Relaxed structures: Ba2PdAu6Si

One point defect at a time was put into Ba2PdAu6Si: Ba vacancy; Pd-on-Au antisite; Ba interstitial. The perfect cell has 30 atoms. Its lattice was held, and the atoms relaxed.

Ba2PdAu6Si (R-3m), relaxed in PBEsol:
{"group": "R-3m", "cell": {"a": 6.604, "c": 18.584}, "sites": [["Au", "18h", 0.0476, 0.5238, 0.7786], ["Ba", "6c", 0, 0, 0.2834], ["Pd", "3a", 0, 0, 0], ["Si", "3b", 0, 0, 0.5]]}

Ba2PdAu6Si (R-3m), relaxed in r2SCAN+D3(BJ)-ATM:
{"group": "R-3m", "cell": {"a": 6.638, "c": 18.724}, "sites": [["Au", "18h", 0.0448, 0.5224, 0.777], ["Ba", "6c", 0, 0, 0.2833], ["Pd", "3a", 0, 0, 0], ["Si", "3b", 0, 0, 0.5]]}

A neutral Ba vacancy in Ba2PdAu6Si (R-3m), 30-atom cell, relaxed in r2SCAN:
29
Lattice="-6.6636 0 0 -3.3318 -5.7709 0 0 0 18.7964" pbc="T T T"
Pd 0 0 0.027
Ba -6.664 -3.847 1
Au -3.332 -4.117 2.131
Au -5.231 -0.827 2.131
Au -1.432 -0.827 2.131
Si -3.332 -1.924 3.173
Au -6.664 -5.468 4.135
Au -8.067 -3.037 4.135
Au -5.26 -3.037 4.135
Pd -6.664 -3.847 6.271
Ba -3.332 -1.924 6.929
Au -8.079 -4.664 8.391
Au -5.248 -4.664 8.391
Au -6.664 -2.213 8.391
Si 0 0 9.373
Au -3.332 -3.579 10.423
Au -4.765 -1.096 10.423
Au -1.898 -1.096 10.423
Ba -6.664 -3.847 11.544
Pd -3.332 -1.924 12.524
Ba 0 0 13.49
Au -4.769 -2.753 14.619
Au -1.895 -2.753 14.619
Au -3.332 -0.264 14.619
Si -6.664 -3.847 15.675
Au -8.557 -4.94 16.735
Au -4.77 -4.94 16.735
Au -6.664 -1.661 16.735
Ba -3.332 -1.924 17.914

A neutral Ba vacancy in Ba2PdAu6Si (R-3m), 30-atom cell, relaxed in PBEsol:
29
Lattice="-6.6039 0 0 -3.302 -5.7192 0 0 0 18.5838" pbc="T T T"
Pd 0 0 0.028
Ba -6.604 -3.813 0.975
Au -3.302 -4.093 2.13
Au -5.196 -0.813 2.13
Au -1.408 -0.813 2.13
Si -3.302 -1.906 3.136
Au -6.604 -5.41 4.07
Au -7.987 -3.014 4.07
Au -5.221 -3.014 4.07
Pd -6.604 -3.813 6.2
Ba -3.302 -1.906 6.857
Au -7.997 -4.617 8.318
Au -5.211 -4.617 8.318
Au -6.604 -2.205 8.318
Si 0 0 9.269
Au -3.302 -3.532 10.277
Au -4.71 -1.094 10.277
Au -1.894 -1.094 10.277
Ba -6.604 -3.813 11.435
Pd -3.302 -1.906 12.379
Ba 0 0 13.333
Au -4.714 -2.722 14.477
Au -1.89 -2.722 14.477
Au -3.302 -0.276 14.477
Si -6.604 -3.813 15.493
Au -8.491 -4.902 16.521
Au -4.717 -4.902 16.521
Au -6.604 -1.634 16.521
Ba -3.302 -1.906 17.713

A neutral Ba vacancy in Ba2PdAu6Si (R-3m), 30-atom cell, relaxed in r2SCAN+D3(BJ)-ATM:
29
Lattice="-6.6378 0 0 -3.3189 -5.7485 0 0 0 18.7238" pbc="T T T"
Pd 0 0 0.027
Ba -6.638 -3.832 0.984
Au -3.319 -4.101 2.124
Au -5.211 -0.824 2.124
Au -1.427 -0.824 2.124
Si -3.319 -1.916 3.16
Au -6.638 -5.448 4.121
Au -8.037 -3.025 4.121
Au -5.239 -3.025 4.121
Pd -6.638 -3.832 6.246
Ba -3.319 -1.916 6.9
Au -8.049 -4.647 8.356
Au -5.227 -4.647 8.356
Au -6.638 -2.203 8.356
Si 0 0 9.335
Au -3.319 -3.566 10.384
Au -4.748 -1.091 10.384
Au -1.89 -1.091 10.384
Ba -6.638 -3.832 11.513
Pd -3.319 -1.916 12.476
Ba 0 0 13.424
Au -4.751 -2.743 14.563
Au -1.887 -2.743 14.563
Au -3.319 -0.263 14.563
Si -6.638 -3.832 15.615
Au -8.524 -4.921 16.67
Au -4.752 -4.921 16.67
Au -6.638 -1.655 16.67
Ba -3.319 -1.916 17.857

A neutral Pd-on-Au antisite in Ba2PdAu6Si (R-3m), 30-atom cell, relaxed in r2SCAN:
30
Lattice="-6.6636 0 0 -3.3318 -5.7709 0 0 0 18.7964" pbc="T T T"
Pd -6.625 -0.022 0
Ba -6.638 -3.862 0.964
Au -3.303 -4.126 2.078
Au -5.185 -0.854 2.085
Au -1.41 -0.848 2.078
Si -3.288 -1.949 3.155
Au -6.636 -5.533 4.199
Au -8.058 -3.042 4.212
Au -5.19 -3.028 4.199
Ba -6.657 -0.004 5.347
Pd -6.582 -3.894 6.288
Ba -3.336 -1.921 7.259
Au -8.094 -4.683 8.334
Au -6.655 -2.191 8.334
Pd -5.31 -4.629 8.527
Si -3.392 -5.736 9.296
Au -3.419 -3.536 10.376
Au -1.979 -1.042 10.376
Au -4.889 -1.024 10.523
Ba -6.716 -3.817 11.541
Pd -3.32 -1.93 12.5
Ba -3.348 -5.761 13.474
Au -4.764 -2.752 14.588
Au -1.883 -2.76 14.591
Au -3.33 -0.269 14.588
Si -6.647 -3.857 15.645
Au -8.543 -4.946 16.707
Au -4.767 -4.942 16.738
Au -6.652 -1.671 16.707
Ba -3.315 -1.933 17.838

A neutral Pd-on-Au antisite in Ba2PdAu6Si (R-3m), 30-atom cell, relaxed in PBEsol:
30
Lattice="-6.6039 0 0 -3.302 -5.7192 0 0 0 18.5838" pbc="T T T"
Pd -6.578 -0.015 0.001
Ba -6.58 -3.826 0.94
Au -3.277 -4.102 2.09
Au -5.16 -0.834 2.089
Au -1.388 -0.831 2.09
Si -3.269 -1.925 3.116
Au -6.582 -5.463 4.125
Au -7.981 -3.017 4.129
Au -5.164 -3.007 4.125
Ba 0 0 5.302
Pd -6.541 -3.849 6.216
Ba -3.309 -1.902 7.161
Au -8.011 -4.63 8.274
Au -6.599 -2.186 8.274
Pd -5.263 -4.587 8.424
Si -3.362 -5.684 9.194
Au -3.372 -3.497 10.243
Au -1.959 -1.051 10.243
Au -4.815 -1.033 10.355
Ba -6.639 -3.793 11.421
Pd -3.298 -1.909 12.363
Ba -3.307 -5.716 13.306
Au -1.877 -2.729 14.449
Au -4.703 -2.726 14.46
Au -3.293 -0.283 14.46
Si -6.592 -3.82 15.471
Au -8.48 -4.909 16.493
Au -4.707 -4.908 16.507
Au -6.593 -1.64 16.493
Ba -3.286 -1.916 17.649

A neutral Pd-on-Au antisite in Ba2PdAu6Si (R-3m), 30-atom cell, relaxed in r2SCAN+D3(BJ)-ATM:
30
Lattice="-6.6378 0 0 -3.3189 -5.7485 0 0 0 18.7238" pbc="T T T"
Pd -6.598 -0.023 0.001
Ba -6.613 -3.847 0.946
Au -3.29 -4.11 2.073
Au -5.166 -0.85 2.081
Au -1.404 -0.844 2.073
Si -3.274 -1.942 3.142
Au -6.612 -5.51 4.18
Au -8.028 -3.03 4.197
Au -5.172 -3.016 4.18
Ba -6.633 -0.003 5.342
Pd -6.554 -3.881 6.264
Ba -3.324 -1.913 7.216
Au -8.063 -4.663 8.303
Au -6.631 -2.183 8.303
Pd -5.289 -4.611 8.493
Si -3.378 -5.715 9.259
Au -3.402 -3.523 10.335
Au -1.969 -1.041 10.335
Au -4.868 -1.022 10.482
Ba -6.69 -3.802 11.51
Pd -3.305 -1.924 12.452
Ba -3.338 -5.738 13.406
Au -4.746 -2.741 14.533
Au -1.877 -2.749 14.54
Au -3.318 -0.268 14.533
Si -6.621 -3.842 15.586
Au -8.511 -4.926 16.639
Au -6.627 -1.663 16.639
Au -4.748 -4.923 16.673
Ba -3.304 -1.925 17.783

A neutral Ba interstitial in Ba2PdAu6Si (R-3m), 30-atom cell, relaxed in r2SCAN:
{"group": "C2", "cell": {"a": 11.542, "b": 6.664, "c": 18.796, "beta": 90.0}, "sites": [["Au", "4c", 0.0129, 0.7972, 0.1305], ["Au", "4c", 0.013, 0.212, 0.1305], ["Au", "4c", 0.0435, 0.5045, 0.232], ["Au", "4c", 0.094, 0.7205, 0.4423], ["Au", "4c", 0.094, 0.2891, 0.4422], ["Au", "4c", 0.1913, 0.0047, 0.5477], ["Au", "4c", 0.2109, 0.0046, 0.0751], ["Au", "4c", 0.2404, 0.2263, 0.2403], ["Au", "4c", 0.2405, 0.7834, 0.2402], ["Ba", "2a", 0, 0.5046, 0], ["Ba", "4c", 0.0137, 0.0046, 0.7024], ["Ba", "4c", 0.1631, 0.5047, 0.6096], ["Ba", "4c", 0.2329, 0.0047, 0.9019], ["Pd", "2a", 0, 0.0046, 0], ["Pd", "4c", 0.1856, 0.505, 0.337], ["Si", "2b", 0, 0.0049, 0.5], ["Si", "4c", 0.1361, 0.5051, 0.8331]]}

A neutral Ba interstitial in Ba2PdAu6Si (R-3m), 30-atom cell, relaxed in PBEsol:
{"group": "C2", "cell": {"a": 11.438, "b": 6.604, "c": 18.584, "beta": 90.0}, "sites": [["Au", "4c", 0.0118, 0.2126, 0.1312], ["Au", "4c", 0.0119, 0.7968, 0.1312], ["Au", "4c", 0.0424, 0.5045, 0.2335], ["Au", "4c", 0.0929, 0.7177, 0.4427], ["Au", "4c", 0.093, 0.2917, 0.4425], ["Au", "4c", 0.1935, 0.0047, 0.5447], ["Au", "4c", 0.2091, 0.0047, 0.076], ["Au", "4c", 0.2342, 0.787, 0.2378], ["Au", "4c", 0.2344, 0.2228, 0.2379], ["Ba", "2a", 0, 0.5048, 0], ["Ba", "4c", 0.0181, 0.0046, 0.7018], ["Ba", "4c", 0.1651, 0.5045, 0.6115], ["Ba", "4c", 0.2333, 0.0046, 0.9032], ["Pd", "2a", 0, 0.0047, 0], ["Pd", "4c", 0.1898, 0.5051, 0.3367], ["Si", "2b", 0, 0.0049, 0.5], ["Si", "4c", 0.1353, 0.505, 0.8346]]}

A neutral Ba interstitial in Ba2PdAu6Si (R-3m), 30-atom cell, relaxed in r2SCAN+D3(BJ)-ATM:
{"group": "C2", "cell": {"a": 11.497, "b": 6.638, "c": 18.724, "beta": 90.0}, "sites": [["Au", "4c", 0.0126, 0.2125, 0.131], ["Au", "4c", 0.0127, 0.7967, 0.1311], ["Au", "4c", 0.0407, 0.5042, 0.234], ["Au", "4c", 0.0933, 0.7199, 0.4421], ["Au", "4c", 0.0935, 0.2893, 0.4418], ["Au", "4c", 0.192, 0.0045, 0.5467], ["Au", "4c", 0.2106, 0.0046, 0.0747], ["Au", "4c", 0.2382, 0.7844, 0.2394], ["Au", "4c", 0.2384, 0.2257, 0.2397], ["Ba", "2a", 0, 0.5048, 0], ["Ba", "4c", 0.0155, 0.0045, 0.7019], ["Ba", "4c", 0.1635, 0.5043, 0.6104], ["Ba", "4c", 0.2335, 0.0046, 0.9021], ["Pd", "2a", 0, 0.0047, 0], ["Pd", "4c", 0.1873, 0.5055, 0.3369], ["Si", "2b", 0, 0.0051, 0.5], ["Si", "4c", 0.1362, 0.5053, 0.8336]]}
